Ti4GeC3 (P-43m)

Ti4GeC3 was modelled from SiC (F-43m) by replacing 25% of the C by Ge in an ordered pattern, then replacing Si by Ti.

Method
Structure relaxed by PBEsol in the program VASP. Relaxed separately: the machine-learned potential MACE-MPA-0.

Computing times, on virtual CPUs of a shared server
Method | k-points | One run
PBEsol (VASP) | 8×8×8 | 2.1 min on 1 CPU
MACE-MPA-0 | n/a | under 1 s on 1 CPU
One run is the wall time to compute the 8-atom cell from scratch, at fixed geometry with those k-points, plus any analysis of its bands, orbitals and charges, which differs between methods.

The formation energy's elemental references include diamond-cubic C.

Structure
The crystal is cubic (P-43m). Its primitive cell in POSCAR format:
Ti4GeC3
1.0
4.9278 0 0
0 4.9278 0
0 0 4.9278
Ge C Ti
1 3 4
Direct
0 0 0
0.5 0.5 0
0.5 0 0.5
0 0.5 0.5
0.7155 0.7155 0.7155
0.2845 0.2845 0.7155
0.2845 0.7155 0.2845
0.7155 0.2845 0.2845

Ti has 3 C at 2.05 and 1 Ge at 2.43 Å.

Properties
Method | Formation energy (eV/atom) | Volume per atom (Å³)
PBEsol | 0.065 | 14.96
MACE-MPA-0 | 0.057 | 15.22

It has no band gap in PBEsol.

Stability
At 0 K, MACE-MPA-0 finds it unstable against strain. In PBEsol it is unstable against its elements.